Relaxed structures: YSeF

In YSeF, every Se atom was replaced by S or Te. Each began in the structure of YSeF, and the atoms and the lattice relaxed within its symmetry.

YSeF (P-6m2), relaxed in PBEsol (GPAW):
{"group": "P-6m2", "cell": {"a": 3.935, "c": 3.953}, "sites": [["F", "1e", "2/3", "1/3", 0], ["Se", "1d", "1/3", "2/3", 0.5], ["Y", "1a", 0, 0, 0]]}

YSeF (P-6m2), relaxed in LDA (Quantum ESPRESSO):
{"group": "P-6m2", "cell": {"a": 3.901, "c": 3.915}, "sites": [["F", "1e", "2/3", "1/3", 0], ["Se", "1d", "1/3", "2/3", 0.5], ["Y", "1a", 0, 0, 0]]}

YSeF (P-6m2), relaxed in LAK (VASP):
{"group": "P-6m2", "cell": {"a": 4.013, "c": 4.037}, "sites": [["F", "1e", "2/3", "1/3", 0], ["Se", "1d", "1/3", "2/3", 0.5], ["Y", "1a", 0, 0, 0]]}

YSF (P-6m2), relaxed in r2SCAN (VASP):
{"group": "P-6m2", "cell": {"a": 3.903, "c": 3.832}, "sites": [["F", "1e", "2/3", "1/3", 0], ["S", "1d", "1/3", "2/3", 0.5], ["Y", "1a", 0, 0, 0]]}

YSF (P-6m2), relaxed in PBEsol (GPAW):
{"group": "P-6m2", "cell": {"a": 3.865, "c": 3.781}, "sites": [["F", "1e", "2/3", "1/3", 0], ["S", "1d", "1/3", "2/3", 0.5], ["Y", "1a", 0, 0, 0]]}

YSF (P-6m2), relaxed in LDA (Quantum ESPRESSO):
{"group": "P-6m2", "cell": {"a": 3.835, "c": 3.744}, "sites": [["F", "1e", "2/3", "1/3", 0], ["S", "1d", "1/3", "2/3", 0.5], ["Y", "1a", 0, 0, 0]]}

YSF (P-6m2), relaxed in LAK (VASP):
{"group": "P-6m2", "cell": {"a": 3.934, "c": 3.861}, "sites": [["F", "1e", "2/3", "1/3", 0], ["S", "1d", "1/3", "2/3", 0.5], ["Y", "1a", 0, 0, 0]]}

YTeF (P-6m2), relaxed in r2SCAN (VASP):
{"group": "P-6m2", "cell": {"a": 4.105, "c": 4.341}, "sites": [["F", "1e", "2/3", "1/3", 0], ["Te", "1d", "1/3", "2/3", 0.5], ["Y", "1a", 0, 0, 0]]}

YTeF (P-6m2), relaxed in PBEsol (GPAW):
{"group": "P-6m2", "cell": {"a": 4.052, "c": 4.284}, "sites": [["F", "1e", "2/3", "1/3", 0], ["Te", "1d", "1/3", "2/3", 0.5], ["Y", "1a", 0, 0, 0]]}

YTeF (P-6m2), relaxed in LDA (Quantum ESPRESSO):
{"group": "P-6m2", "cell": {"a": 4.017, "c": 4.245}, "sites": [["F", "1e", "2/3", "1/3", 0], ["Te", "1d", "1/3", "2/3", 0.5], ["Y", "1a", 0, 0, 0]]}

YTeF (P-6m2), relaxed in LAK (VASP):
{"group": "P-6m2", "cell": {"a": 4.154, "c": 4.381}, "sites": [["F", "1e", "2/3", "1/3", 0], ["Te", "1d", "1/3", "2/3", 0.5], ["Y", "1a", 0, 0, 0]]}

YSF (P-6m2), held on the lattice of YSeF, relaxed in r2SCAN (VASP):
{"group": "P-6m2", "cell": {"a": 3.975, "c": 4.004}, "sites": [["F", "1e", "2/3", "1/3", 0], ["S", "1d", "1/3", "2/3", 0.5], ["Y", "1a", 0, 0, 0]]}

YSF (P-6m2), held on the lattice of YSeF, relaxed in PBEsol (GPAW):
{"group": "P-6m2", "cell": {"a": 3.935, "c": 3.953}, "sites": [["F", "1e", "2/3", "1/3", 0], ["S", "1d", "1/3", "2/3", 0.5], ["Y", "1a", 0, 0, 0]]}

YSF (P-6m2), held on the lattice of YSeF, relaxed in LDA (Quantum ESPRESSO):
{"group": "P-6m2", "cell": {"a": 3.901, "c": 3.915}, "sites": [["F", "1e", "2/3", "1/3", 0], ["S", "1d", "1/3", "2/3", 0.5], ["Y", "1a", 0, 0, 0]]}

YSF (P-6m2), held on the lattice of YSeF, relaxed in LAK (VASP):
{"group": "P-6m2", "cell": {"a": 4.013, "c": 4.038}, "sites": [["F", "1e", "2/3", "1/3", 0], ["S", "1d", "1/3", "2/3", 0.5], ["Y", "1a", 0, 0, 0]]}
